Tetragonal Pd10InHgSe2 from first principles

This crystal was built from Pd5InSe (P4/mmm) by replacing 50% of the In by Hg in an ordered pattern.

The geometry is from r2SCAN (VASP, 450 eV cutoff) under symmetry constraints. Values from PBEsol (VASP) and the machine-learned potential PET-MAD-S 1.6 follow a separate relaxation.

Computing times, on virtual CPUs of a shared Intel Xeon server
Method | k-points | One run
r2SCAN (VASP) | 6×6×6 | 4 min on 4 CPUs
PBEsol (VASP) | 6×6×6 | 3 min on 2 CPUs
LAK (VASP) | 6×6×6 | 4.9 min on 4 CPUs
MS-B86bl (VASP) | 6×6×6 | 3.1 min on 4 CPUs
PET-MAD-S 1.6 | n/a | under 1 s on 1 CPU
One run is the wall time to compute the 14-atom cell from scratch, at fixed geometry with those k-points, plus any analysis of its bands, orbitals and charges, which differs between methods.

The density of states is a broadened average over interpolated bands, and can be 20% or more from the value at the Fermi level itself.

The crystal is tetragonal (I4/mmm). Its primitive cell in extended XYZ format, in Å:
14
Lattice="-4.0517 4.0517 0 -4.0517 -4.0517 0 4.0517 0 7.0887" pbc="T T T"
Se 0 0 3.544
Se -4.052 0 3.544
Pd 0 0 0
Pd -4.052 0 0
Pd -4.068 -2.026 2.001
Pd -4.036 2.026 2.001
Pd 0.016 2.026 5.088
Pd -0.016 -2.026 5.088
Pd -6.078 -0.016 2.001
Pd -2.026 0.016 2.001
Pd 2.026 0.016 5.088
Pd -2.026 -0.016 5.088
Hg -2.026 -2.026 0
In -2.026 2.026 0

At 0 K, PET-MAD-S 1.6 finds no imaginary vibration in a supercell of 56 atoms. Its r2SCAN energy of mixing from Pd5InSe and Pd5HgSe in the P4/mmm structure is −4 meV/atom.

Method | Formation energy (eV/atom) | Volume per atom (Å³) | Bulk modulus (GPa) | Density of states within 0.4 eV of E_F (states/eV per atom)
r2SCAN | −0.322 | 16.62 | n/a | 0.34
PBEsol | −0.308 | 16.12 | n/a | 0.36
PET-MAD-S 1.6 | −0.330 | 16.57 | 132 | n/a

It has no band gap in r2SCAN, and the states at the Fermi level are mainly Pd d.